Crystal record: LaFeSc2O6 (I-42m)

LaFeSc2O6 was modelled from LaYAl2O6 (I-42m; itself made from LaAlO3 by substitution) by replacing Al by Sc, then replacing Y by Fe.

Structure relaxed by PBEsol in the program VASP. Relaxed separately: the machine-learned potential MACE-MPA-0.

Computing times, on virtual CPUs of a shared server
Method | k-points | One run
PBEsol (VASP) | 6×6×6 | 5.1 min on 2 CPUs
MACE-MPA-0 | n/a | under 1 s on 1 CPU
One run is the wall time to compute the 10-atom cell from scratch, at fixed geometry with those k-points, plus any analysis of its bands, orbitals and charges, which differs between methods.

A machine-learned potential finds that this structure, once disturbed, distorts and gains at least 194 meV per atom. Bulk LaFeSc2O6 was computed with parallel spins. At its relaxed geometry under PBEsol, one antiparallel start ends about 50 meV per magnetic atom lower, so the moment, gap and stability given are not the ground state's.

data_LaFeSc2O6
_symmetry_space_group_name_H-M 'I-42m'
_symmetry_Int_Tables_number 121
_cell_length_a 5.51
_cell_length_b 5.51
_cell_length_c 7.898
_cell_angle_alpha 90
_cell_angle_beta 90
_cell_angle_gamma 90
loop_
_atom_site_label
_atom_site_fract_x
_atom_site_fract_y
_atom_site_fract_z
O1 0.3394 0.3394 0.2916
O2 0 0.5 0
Sc1 0 0.5 0.25
Fe1 0 0 0
La1 0 0 0.5

Fe has 4 O at 2.07 Å.

Property | PBEsol | MACE-MPA-0
Band gap (eV) | 0.42 | n/a
Formation energy (eV/atom) | −2.745 | n/a
Spin moment per atom (μB) | 0.50 | n/a
Volume per atom (Å³) | 11.99 | 12.44
Harmonic-mean hole mass (m_e) | 0.92 | n/a

In PBEsol the valence edge is mainly O p; the conduction edge is mainly Fe d. In Quantum ESPRESSO, PBEsol gives a band gap of 0.56 eV.

At 0 K, MACE-MPA-0 finds it unstable, with imaginary vibration at the zone centre (down to 238i cm⁻¹).